Relaxed structures: AgGaS2

In AgGaS2, a fraction x of the Ga atoms was replaced by Al. Every composition used one cell of 8 atoms with 2 of these sites, and the atoms and the lattice relaxed.

Ag2AlGaS4 (I-4), relaxed in LDA (CP2K):
{"group": "I-4", "cell": {"a": 5.586, "c": 10.408}, "sites": [["Ag", "2a", 0, 0, 0], ["Ag", "2c", 0, 0.5, 0.25], ["Al", "2d", 0, 0.5, 0.75], ["Ga", "2b", 0, 0, 0.5], ["S", "8g", 0.2164, 0.7482, 0.6262]]}
